Relaxed structures: Sr2Pt3Ga4Sn

In Sr2Pt3Ga4Sn, one Sr atom in 8 was replaced by K or Ca. All runs used one cell of 40 atoms, in which the atoms and the lattice relaxed.

Sr2Pt3Ga4Sn (P-4m2), relaxed in r2SCAN:
{"group": "P-4m2", "cell": {"a": 4.361, "c": 10.875}, "sites": [["Ga", "1c", 0.5, 0.5, 0.5], ["Ga", "1d", 0, 0, 0.5], ["Ga", "2g", 0, 0.5, 0.8521], ["Pt", "1a", 0, 0, 0], ["Pt", "2g", 0, 0.5, 0.6213], ["Sn", "1b", 0.5, 0.5, 0], ["Sr", "2g", 0, 0.5, 0.2583]]}

Sr2Pt3Ga4Sn (P-4m2), relaxed in PBEsol:
{"group": "P-4m2", "cell": {"a": 4.318, "c": 10.88}, "sites": [["Ga", "1c", 0.5, 0.5, 0.5], ["Ga", "1d", 0, 0, 0.5], ["Ga", "2g", 0, 0.5, 0.8515], ["Pt", "1a", 0, 0, 0], ["Pt", "2g", 0, 0.5, 0.6224], ["Sn", "1b", 0.5, 0.5, 0], ["Sr", "2g", 0, 0.5, 0.2587]]}

Sr2Pt3Ga4Sn (P-4m2), relaxed in HSE06:
{"group": "P-4m2", "cell": {"a": 4.364, "c": 10.917}, "sites": [["Ga", "1c", 0.5, 0.5, 0.5], ["Ga", "1d", 0, 0, 0.5], ["Ga", "2g", 0, 0.5, 0.852], ["Pt", "1a", 0, 0, 0], ["Pt", "2g", 0, 0.5, 0.6215], ["Sn", "1b", 0.5, 0.5, 0], ["Sr", "2g", 0, 0.5, 0.2576]]}

Sr2Pt3Ga4Sn (P-4m2), relaxed in HSE12s:
{"group": "P-4m2", "cell": {"a": 4.366, "c": 10.89}, "sites": [["Ga", "1c", 0.5, 0.5, 0.5], ["Ga", "1d", 0, 0, 0.5], ["Ga", "2g", 0, 0.5, 0.852], ["Pt", "1a", 0, 0, 0], ["Pt", "2g", 0, 0.5, 0.6212], ["Sn", "1b", 0.5, 0.5, 0], ["Sr", "2g", 0, 0.5, 0.2575]]}

K substituting for Sr in Sr2Pt3Ga4Sn (P-4m2), 1 in 8, relaxed in r2SCAN:
40
Lattice="0 8.7464 0 -8.7397 0 0 4.3699 4.3732 10.8426" pbc="T T T"
Sn -6.557 2.187 0.008
Sn -2.183 2.187 0.008
Sn -6.564 6.56 0.005
Sn -2.175 6.56 0.005
Ga -6.554 4.369 1.606
Ga -2.185 4.369 1.606
Ga -6.554 8.75 1.606
Ga -2.185 8.75 1.606
Sr -4.37 2.187 2.804
K 0 2.187 2.781
Sr -4.37 6.56 2.797
Sr 0 6.56 2.806
Pt -6.538 4.394 4.119
Pt -2.201 4.394 4.119
Pt -6.538 8.725 4.119
Pt -2.201 8.725 4.119
Ga -2.174 2.187 5.405
Ga 2.174 2.187 5.405
Ga -4.37 4.378 5.433
Ga 0 4.365 5.408
Ga -2.187 6.56 5.439
Ga 2.187 6.56 5.439
Ga -4.37 8.742 5.433
Ga 0 8.754 5.408
Pt -4.37 6.56 6.745
Pt 0 6.56 6.737
Pt -4.37 10.933 6.725
Pt 0 10.933 6.734
Sr -2.181 4.374 8.046
Sr 2.181 4.374 8.046
Sr -2.181 8.746 8.046
Sr 2.181 8.746 8.046
Ga 0 6.56 9.247
Ga -4.37 10.933 9.225
Ga 0 10.933 9.248
Ga -4.37 6.56 9.252
Pt 0 4.374 10.832
Pt 0 8.746 10.832
Pt -4.37 8.784 10.805
Pt -4.37 13.082 10.805

K substituting for Sr in Sr2Pt3Ga4Sn (P-4m2), 1 in 8, relaxed in PBEsol:
40
Lattice="0 8.6646 0 -8.6533 0 0 4.3267 4.3323 10.8472" pbc="T T T"
Sn -6.487 2.166 0.006
Sn -2.166 2.166 0.006
Sn -6.499 6.498 0.005
Sn -2.154 6.498 0.005
Ga -6.492 4.329 1.613
Ga -2.161 4.329 1.613
Ga -6.492 8.668 1.613
Ga -2.161 8.668 1.613
Sr -4.327 2.166 2.811
K 0 2.166 2.782
Sr -4.327 6.498 2.798
Sr 0 6.498 2.811
Pt -6.473 4.355 4.109
Pt -2.181 4.355 4.109
Pt -6.473 8.642 4.109
Pt -2.181 8.642 4.109
Ga -2.152 2.166 5.405
Ga 2.152 2.166 5.405
Ga -4.327 4.339 5.438
Ga 0 4.325 5.411
Ga -2.168 6.498 5.442
Ga 2.168 6.498 5.442
Ga -4.327 8.658 5.438
Ga 0 8.672 5.411
Pt 0 6.498 6.748
Pt -4.327 10.831 6.737
Pt 0 10.831 6.75
Pt -4.327 6.498 6.765
Sr -2.159 4.333 8.046
Sr 2.159 4.333 8.046
Sr -2.159 8.664 8.046
Sr 2.159 8.664 8.046
Ga 0 6.498 9.24
Ga -4.327 10.831 9.221
Ga 0 10.831 9.245
Ga -4.327 6.498 9.253
Pt 0 4.332 10.838
Pt -4.327 8.698 10.811
Pt 0 8.665 10.838
Pt -4.327 12.963 10.811

K substituting for Sr in Sr2Pt3Ga4Sn (P-4m2), 1 in 8, relaxed in HSE06:
40
Lattice="0 8.7564 0 -8.753 0 0 4.3765 4.3782 10.881" pbc="T T T"
Sn -6.568 2.189 0.005
Sn -2.185 2.189 0.005
Sn -6.582 6.567 0.006
Sn -2.171 6.567 0.006
Ga -6.56 4.373 1.614
Ga -2.193 4.373 1.614
Ga -6.56 8.762 1.614
Ga -2.193 8.762 1.614
Sr -4.377 2.189 2.806
K 0 2.189 2.783
Sr -4.376 6.567 2.795
Sr 0 6.567 2.808
Pt -6.548 4.4 4.133
Pt -2.205 4.4 4.133
Pt -6.548 8.734 4.133
Pt -2.205 8.734 4.133
Ga -2.176 2.189 5.425
Ga 2.176 2.189 5.425
Ga 0 4.369 5.428
Ga 0 8.765 5.428
Ga -4.377 4.383 5.453
Ga -2.19 6.567 5.46
Ga 2.19 6.567 5.46
Ga -4.377 8.752 5.453
Pt -4.376 10.945 6.748
Pt -4.376 6.567 6.768
Pt 0 6.567 6.762
Pt 0 10.945 6.763
Sr -2.183 4.379 8.083
Sr 2.183 4.379 8.083
Sr -2.183 8.756 8.083
Sr 2.183 8.756 8.083
Ga -4.377 6.567 9.28
Ga 0 6.567 9.277
Ga -4.377 10.945 9.251
Ga 0 10.945 9.287
Pt -4.377 8.796 10.838
Pt -4.377 13.095 10.838
Pt 0 4.383 10.869
Pt 0 8.751 10.869

K substituting for Sr in Sr2Pt3Ga4Sn (P-4m2), 1 in 8, relaxed in HSE12s:
40
Lattice="0 8.7611 0 -8.7562 0 0 4.3781 4.3806 10.8539" pbc="T T T"
Sn -6.569 2.19 0.005
Sn -2.187 2.19 0.005
Sn -6.585 6.571 0.006
Sn -2.172 6.571 0.006
Ga -6.562 4.375 1.61
Ga -2.195 4.375 1.61
Ga -6.562 8.767 1.61
Ga -2.195 8.767 1.61
Sr -4.378 2.19 2.798
K 0 2.19 2.775
Sr -4.378 6.571 2.786
Sr 0 6.571 2.8
Pt -6.55 4.402 4.126
Pt -2.206 4.402 4.126
Pt -6.55 8.739 4.126
Pt -2.206 8.739 4.126
Ga -2.177 2.19 5.412
Ga 2.177 2.19 5.412
Ga -4.378 4.385 5.439
Ga 0 4.372 5.416
Ga -2.19 6.571 5.446
Ga 2.19 6.571 5.446
Ga -4.378 8.757 5.439
Ga 0 8.77 5.416
Pt -4.378 6.571 6.747
Pt 0 6.571 6.742
Pt -4.378 10.951 6.729
Pt 0 10.951 6.743
Sr -2.184 4.381 8.065
Sr 2.184 4.381 8.065
Sr -2.184 8.76 8.065
Sr 2.184 8.76 8.065
Ga -4.378 10.951 9.229
Ga -4.378 6.571 9.257
Ga 0 6.571 9.254
Ga 0 10.951 9.265
Pt 0 4.386 10.841
Pt -4.378 8.802 10.811
Pt 0 8.756 10.841
Pt -4.378 13.101 10.811

Ca substituting for Sr in Sr2Pt3Ga4Sn (P-4m2), 1 in 8, relaxed in r2SCAN:
40
Lattice="0 8.6922 0 -8.686 0 0 4.343 4.3461 10.8885" pbc="T T T"
Pt -4.343 0.02 0.011
Pt 0 0.023 0.011
Pt -4.343 4.326 0.011
Pt 0 4.323 0.011
Sn -6.548 6.519 0.015
Sn -2.138 6.519 0.015
Ga -6.539 4.329 1.619
Ga -2.147 4.329 1.619
Ga -6.539 8.709 1.619
Ga -2.147 8.709 1.619
Sr -4.343 2.173 2.817
Ca 0 2.173 2.83
Sr -4.343 6.519 2.791
Sr 0 6.519 2.831
Pt -6.539 4.325 4.113
Pt -2.147 4.325 4.113
Pt -6.539 8.713 4.113
Pt -2.147 8.713 4.113
Ga -2.142 2.173 5.441
Ga 2.142 2.173 5.441
Ga -4.343 4.355 5.423
Ga -6.507 6.519 5.422
Ga -2.179 6.519 5.422
Ga -4.343 8.683 5.423
Ga 0 4.32 5.452
Ga 0 8.718 5.452
Pt 0 6.519 6.749
Pt -4.343 10.865 6.736
Pt -4.343 6.519 6.756
Pt 0 10.865 6.823
Sr -2.17 4.342 8.073
Sr 2.17 4.342 8.073
Sr -2.17 8.696 8.073
Sr 2.17 8.696 8.073
Ga -4.343 6.519 9.258
Ga 0 6.519 9.269
Ga -4.343 10.865 9.256
Ga 0 10.865 9.334
Sn -2.184 6.519 10.886
Sn 2.184 6.519 10.886

Ca substituting for Sr in Sr2Pt3Ga4Sn (P-4m2), 1 in 8, relaxed in PBEsol:
40
Lattice="0 8.6049 0 -8.6002 0 0 4.3001 4.3025 10.9013" pbc="T T T"
Pt -4.3 0.018 0.014
Pt 0 0.021 0.006
Pt -4.3 4.284 0.014
Pt 0 4.281 0.006
Sn -6.479 6.454 0.016
Sn -2.121 6.454 0.016
Ga -6.471 4.286 1.626
Ga -2.129 4.286 1.626
Ga -6.471 8.621 1.626
Ga -2.129 8.621 1.626
Sr -4.3 2.151 2.82
Ca 0 2.151 2.841
Sr -4.3 6.454 2.801
Sr 0 6.454 2.832
Pt -6.475 4.28 4.105
Pt -2.125 4.28 4.105
Pt -6.475 8.627 4.105
Pt -2.125 8.627 4.105
Ga -4.3 4.308 5.427
Ga -6.446 6.454 5.427
Ga -2.154 6.454 5.427
Ga -4.3 8.599 5.427
Ga 0 4.28 5.462
Ga 0 8.627 5.462
Ga -2.124 10.756 5.454
Ga 2.124 10.756 5.454
Pt -4.3 6.454 6.772
Pt 0 6.454 6.773
Pt -4.3 10.756 6.763
Pt 0 10.756 6.842
Sr -2.149 4.299 8.081
Sr 2.149 4.299 8.081
Sr -2.149 8.609 8.081
Sr 2.149 8.609 8.081
Ga -4.3 6.454 9.258
Ga 0 6.454 9.274
Ga -4.3 10.756 9.265
Ga 0 10.756 9.335
Sn -2.162 6.454 10.896
Sn 2.162 6.454 10.896

Ca substituting for Sr in Sr2Pt3Ga4Sn (P-4m2), 1 in 8, relaxed in HSE06:
40
Lattice="0 8.6966 0 -8.6902 0 0 4.3451 4.3483 10.9393" pbc="T T T"
Pt -4.345 0.031 0.014
Pt 0 0.018 0.011
Pt -4.345 4.317 0.014
Pt 0 4.331 0.011
Sn -6.576 6.522 0.015
Sn -2.115 6.522 0.015
Ga -6.533 4.333 1.627
Ga -2.157 4.333 1.627
Ga -6.533 8.712 1.627
Ga -2.157 8.712 1.627
Sr -4.345 2.174 2.832
Ca 0 2.174 2.82
Sr -4.345 6.522 2.786
Sr 0 6.522 2.846
Pt -6.547 4.325 4.129
Pt -2.143 4.325 4.129
Pt -6.547 8.72 4.129
Pt -2.143 8.72 4.129
Ga -4.345 4.366 5.444
Ga -6.503 6.522 5.445
Ga -2.187 6.522 5.445
Ga -4.345 8.678 5.444
Ga -2.13 2.174 5.469
Ga 2.13 2.174 5.469
Ga 0 4.314 5.484
Ga 0 8.731 5.484
Pt -4.345 10.871 6.75
Pt -4.345 6.522 6.797
Pt 0 6.522 6.772
Pt 0 10.871 6.883
Sr -2.169 4.344 8.12
Sr 2.169 4.344 8.12
Sr -2.169 8.701 8.12
Sr 2.169 8.701 8.12
Ga -4.345 6.522 9.303
Ga 0 6.522 9.3
Ga -4.345 10.871 9.275
Ga 0 10.871 9.403
Sn -2.181 6.522 10.935
Sn 2.181 6.522 10.935

Ca substituting for Sr in Sr2Pt3Ga4Sn (P-4m2), 1 in 8, relaxed in HSE12s:
40
Lattice="0 8.6994 0 -8.6935 0 0 4.3468 4.3497 10.9144" pbc="T T T"
Pt -4.347 0.032 0.013
Pt 0 0.016 0.011
Pt -4.347 4.318 0.013
Pt 0 4.334 0.011
Sn -6.58 6.525 0.014
Sn -2.114 6.525 0.014
Ga -6.536 4.335 1.623
Ga -2.158 4.335 1.623
Ga -6.536 8.714 1.623
Ga -2.158 8.714 1.623
Sr -4.347 2.175 2.825
Ca 0 2.175 2.811
Sr -4.347 6.525 2.776
Sr 0 6.525 2.839
Pt -6.548 4.327 4.122
Pt -2.145 4.327 4.122
Pt -6.548 8.722 4.122
Pt -2.145 8.722 4.122
Ga -4.347 4.369 5.433
Ga -6.505 6.525 5.434
Ga -2.189 6.525 5.434
Ga -4.347 8.68 5.433
Ga -2.13 2.175 5.456
Ga 2.13 2.175 5.456
Ga 0 4.315 5.471
Ga 0 8.734 5.471
Pt -4.347 10.874 6.73
Pt -4.347 6.525 6.782
Pt 0 6.525 6.753
Pt 0 10.874 6.866
Sr -2.17 4.345 8.103
Sr 2.17 4.345 8.103
Sr -2.17 8.704 8.103
Sr 2.17 8.704 8.103
Ga -4.347 6.525 9.285
Ga 0 6.525 9.277
Ga -4.347 10.874 9.251
Ga 0 10.874 9.384
Sn -2.18 6.525 10.91
Sn 2.18 6.525 10.91
